Relaxed structures: Ti2MoPd

In Ti2MoPd, one Mo atom in 8 was replaced by V, Mn or Re. All runs used one cell of 32 atoms, in which the atoms and the lattice relaxed.

Ti2MoPd (P4/mmm), relaxed in MS-PBEl (VASP):
{"group": "P4/mmm", "cell": {"a": 3.172, "c": 6.235}, "sites": [["Mo", "1c", 0.5, 0.5, 0], ["Pd", "1d", 0.5, 0.5, 0.5], ["Ti", "2g", 0, 0, 0.2399]]}

V substituting for Mo in Ti2MoPd (P4/mmm), 1 in 8, relaxed in r2SCAN (our DFT code):
{"group": "I4/mmm", "cell": {"a": 8.933, "c": 12.488}, "sites": [["Mo", "2b", 0, 0, 0.5], ["Mo", "4c", 0, 0.5, 0], ["Mo", "8h", 0.2476, 0.2476, 0], ["Pd", "4d", 0, 0.5, 0.25], ["Pd", "4e", 0, 0, 0.2488], ["Pd", "8f", 0.25, 0.25, 0.25], ["Ti", "16n", 0, 0.25, 0.381], ["Ti", "16n", 0, 0.2504, 0.1193], ["V", "2a", 0, 0, 0]]}

V substituting for Mo in Ti2MoPd (P4/mmm), 1 in 8, relaxed in PBEsol (our DFT code):
{"group": "I4/mmm", "cell": {"a": 8.869, "c": 12.368}, "sites": [["Mo", "2b", 0, 0, 0.5], ["Mo", "4c", 0, 0.5, 0], ["Mo", "8h", 0.2478, 0.2478, 0], ["Pd", "4d", 0, 0.5, 0.25], ["Pd", "4e", 0, 0, 0.2488], ["Pd", "8f", 0.25, 0.25, 0.25], ["Ti", "16n", 0, 0.2499, 0.3808], ["Ti", "16n", 0, 0.2503, 0.1194], ["V", "2a", 0, 0, 0]]}

V substituting for Mo in Ti2MoPd (P4/mmm), 1 in 8, relaxed in MS-PBEl (VASP):
{"group": "I4/mmm", "cell": {"a": 8.953, "c": 12.478}, "sites": [["Mo", "2b", 0, 0, 0.5], ["Mo", "4c", 0, 0.5, 0], ["Mo", "8h", 0.2478, 0.2478, 0], ["Pd", "4d", 0, 0.5, 0.25], ["Pd", "4e", 0, 0, 0.249], ["Pd", "8f", 0.25, 0.25, 0.25], ["Ti", "16n", 0, 0.25, 0.3801], ["Ti", "16n", 0, 0.2504, 0.1202], ["V", "2a", 0, 0, 0]]}

V substituting for Mo in Ti2MoPd (P4/mmm), 1 in 8, relaxed in HSE06 (our DFT code):
{"group": "I4/mmm", "cell": {"a": 8.912, "c": 12.488}, "sites": [["Mo", "2b", 0, 0, 0.5], ["Mo", "4c", 0, 0.5, 0], ["Mo", "8h", 0.2478, 0.2478, 0], ["Pd", "4d", 0, 0.5, 0.25], ["Pd", "4e", 0, 0, 0.2489], ["Pd", "8f", 0.25, 0.25, 0.25], ["Ti", "16n", 0, 0.25, 0.3819], ["Ti", "16n", 0, 0.2503, 0.1181], ["V", "2a", 0, 0, 0]]}

Mn substituting for Mo in Ti2MoPd (P4/mmm), 1 in 8, relaxed in r2SCAN (our DFT code):
{"group": "I4/mmm", "cell": {"a": 8.916, "c": 12.443}, "sites": [["Mn", "2a", 0, 0, 0], ["Mo", "2b", 0, 0, 0.5], ["Mo", "4c", 0, 0.5, 0], ["Mo", "8h", 0.248, 0.248, 0], ["Pd", "4d", 0, 0.5, 0.25], ["Pd", "4e", 0, 0, 0.2486], ["Pd", "8f", 0.25, 0.25, 0.25], ["Ti", "16n", 0, 0.2455, 0.1177], ["Ti", "16n", 0, 0.2515, 0.3809]]}

Mn substituting for Mo in Ti2MoPd (P4/mmm), 1 in 8, relaxed in PBEsol (our DFT code):
{"group": "I4/mmm", "cell": {"a": 8.85, "c": 12.33}, "sites": [["Mn", "2a", 0, 0, 0], ["Mo", "2b", 0, 0, 0.5], ["Mo", "4c", 0, 0.5, 0], ["Mo", "8h", 0.248, 0.248, 0], ["Pd", "4d", 0, 0.5, 0.25], ["Pd", "4e", 0, 0, 0.249], ["Pd", "8f", 0.25, 0.25, 0.25], ["Ti", "16n", 0, 0.2455, 0.1179], ["Ti", "16n", 0, 0.2514, 0.3808]]}

Mn substituting for Mo in Ti2MoPd (P4/mmm), 1 in 8, relaxed in MS-PBEl (VASP):
{"group": "I4/mmm", "cell": {"a": 8.936, "c": 12.428}, "sites": [["Mn", "2a", 0, 0, 0], ["Mo", "2b", 0, 0, 0.5], ["Mo", "4c", 0, 0.5, 0], ["Mo", "8h", 0.2483, 0.2483, 0], ["Pd", "4d", 0, 0.5, 0.25], ["Pd", "4e", 0, 0, 0.2487], ["Pd", "8f", 0.25, 0.25, 0.25], ["Ti", "16n", 0, 0.2455, 0.1185], ["Ti", "16n", 0, 0.2516, 0.3798]]}

Mn substituting for Mo in Ti2MoPd (P4/mmm), 1 in 8, relaxed in HSE06 (our DFT code):
{"group": "I4/mmm", "cell": {"a": 8.898, "c": 12.444}, "sites": [["Mn", "2a", 0, 0, 0], ["Mo", "2b", 0, 0, 0.5], ["Mo", "4c", 0, 0.5, 0], ["Mo", "8h", 0.2479, 0.2479, 0], ["Pd", "4d", 0, 0.5, 0.25], ["Pd", "4e", 0, 0, 0.2481], ["Pd", "8f", 0.25, 0.25, 0.25], ["Ti", "16n", 0, 0.2459, 0.1165], ["Ti", "16n", 0, 0.2515, 0.3819]]}

Re substituting for Mo in Ti2MoPd (P4/mmm), 1 in 8, relaxed in r2SCAN (our DFT code):
{"group": "I4/mmm", "cell": {"a": 8.945, "c": 12.461}, "sites": [["Mo", "2b", 0, 0, 0.5], ["Mo", "4c", 0, 0.5, 0], ["Mo", "8h", 0.2493, 0.2493, 0], ["Pd", "4d", 0, 0.5, 0.25], ["Pd", "4e", 0, 0, 0.2493], ["Pd", "8f", 0.25, 0.25, 0.25], ["Re", "2a", 0, 0, 0], ["Ti", "16n", 0, 0.2491, 0.1189], ["Ti", "16n", 0, 0.2504, 0.3809]]}

Re substituting for Mo in Ti2MoPd (P4/mmm), 1 in 8, relaxed in PBEsol (our DFT code):
{"group": "I4/mmm", "cell": {"a": 8.881, "c": 12.344}, "sites": [["Mo", "2b", 0, 0, 0.5], ["Mo", "4c", 0, 0.5, 0], ["Mo", "8h", 0.2493, 0.2493, 0], ["Pd", "4d", 0, 0.5, 0.25], ["Pd", "4e", 0, 0, 0.2494], ["Pd", "8f", 0.25, 0.25, 0.25], ["Re", "2a", 0, 0, 0], ["Ti", "16n", 0, 0.2492, 0.1191], ["Ti", "16n", 0, 0.2503, 0.3808]]}

Re substituting for Mo in Ti2MoPd (P4/mmm), 1 in 8, relaxed in MS-PBEl (VASP):
{"group": "I4/mmm", "cell": {"a": 8.961, "c": 12.452}, "sites": [["Mo", "2b", 0, 0, 0.5], ["Mo", "4c", 0, 0.5, 0], ["Mo", "8h", 0.2492, 0.2492, 0], ["Pd", "4d", 0, 0.5, 0.25], ["Pd", "4e", 0, 0, 0.2493], ["Pd", "8f", 0.25, 0.25, 0.25], ["Re", "2a", 0, 0, 0], ["Ti", "16n", 0, 0.2489, 0.1196], ["Ti", "16n", 0, 0.2504, 0.3801]]}

Re substituting for Mo in Ti2MoPd (P4/mmm), 1 in 8, relaxed in HSE06 (our DFT code):
{"group": "I4/mmm", "cell": {"a": 8.923, "c": 12.467}, "sites": [["Mo", "2b", 0, 0, 0.5], ["Mo", "4c", 0, 0.5, 0], ["Mo", "8h", 0.2491, 0.2491, 0], ["Pd", "4d", 0, 0.5, 0.25], ["Pd", "4e", 0, 0, 0.249], ["Pd", "8f", 0.25, 0.25, 0.25], ["Re", "2a", 0, 0, 0], ["Ti", "16n", 0, 0.2494, 0.1179], ["Ti", "16n", 0, 0.2504, 0.382]]}
